Relaxed structures: KMgP

In KMgP, every K atom was replaced by Na, Rb or Cs. Each began in the structure of KMgP, and the atoms and the lattice relaxed within its symmetry.

KMgP (P4/nmm), relaxed in PBEsol (Quantum ESPRESSO):
{"group": "P4/nmm", "origin": 2, "cell": {"a": 4.415, "c": 7.498}, "sites": [["K", "2c", 0.25, 0.25, 0.6406], ["Mg", "2a", 0.25, 0.75, 0], ["P", "2c", 0.25, 0.25, 0.1887]]}

KMgP (P4/nmm), relaxed in SCAN+rVV10 (VASP):
{"group": "P4/nmm", "origin": 2, "cell": {"a": 4.418, "c": 7.522}, "sites": [["K", "2c", 0.25, 0.25, 0.6394], ["Mg", "2a", 0.25, 0.75, 0], ["P", "2c", 0.25, 0.25, 0.1857]]}

NaMgP (P4/nmm), relaxed in SCAN+rVV10 (VASP):
{"group": "P4/nmm", "origin": 2, "cell": {"a": 4.265, "c": 6.874}, "sites": [["Mg", "2a", 0.25, 0.75, 0], ["Na", "2c", 0.25, 0.25, 0.6322], ["P", "2c", 0.25, 0.25, 0.2114]]}

RbMgP (P4/nmm), relaxed in SCAN+rVV10 (VASP):
{"group": "P4/nmm", "origin": 2, "cell": {"a": 4.467, "c": 7.882}, "sites": [["Mg", "2a", 0.25, 0.75, 0], ["P", "2c", 0.25, 0.25, 0.1751], ["Rb", "2c", 0.25, 0.25, 0.6395]]}

CsMgP (P4/nmm), relaxed in PBEsol (Quantum ESPRESSO):
{"group": "P4/nmm", "origin": 2, "cell": {"a": 4.484, "c": 8.371}, "sites": [["Cs", "2c", 0.25, 0.25, 0.6456], ["Mg", "2a", 0.25, 0.75, 0], ["P", "2c", 0.25, 0.25, 0.1657]]}

CsMgP (P4/nmm), relaxed in SCAN+rVV10 (VASP):
{"group": "P4/nmm", "origin": 2, "cell": {"a": 4.494, "c": 8.441}, "sites": [["Cs", "2c", 0.25, 0.25, 0.642], ["Mg", "2a", 0.25, 0.75, 0], ["P", "2c", 0.25, 0.25, 0.1616]]}

RbMgP (P4/nmm), held on the lattice of KMgP, relaxed in r2SCAN (VASP):
{"group": "P4/nmm", "origin": 2, "cell": {"a": 4.442, "c": 7.562}, "sites": [["Mg", "2a", 0.25, 0.75, 0], ["P", "2c", 0.25, 0.25, 0.1788], ["Rb", "2c", 0.25, 0.25, 0.6342]]}

RbMgP (P4/nmm), held on the lattice of KMgP, relaxed in PBEsol (Quantum ESPRESSO):
{"group": "P4/nmm", "origin": 2, "cell": {"a": 4.414, "c": 7.498}, "sites": [["Mg", "2a", 0.25, 0.75, 0], ["P", "2c", 0.25, 0.25, 0.1833], ["Rb", "2c", 0.25, 0.25, 0.6359]]}

RbMgP (P4/nmm), held on the lattice of KMgP, relaxed in SCAN+rVV10 (VASP):
{"group": "P4/nmm", "origin": 2, "cell": {"a": 4.419, "c": 7.522}, "sites": [["Mg", "2a", 0.25, 0.75, 0], ["P", "2c", 0.25, 0.25, 0.1806], ["Rb", "2c", 0.25, 0.25, 0.6332]]}
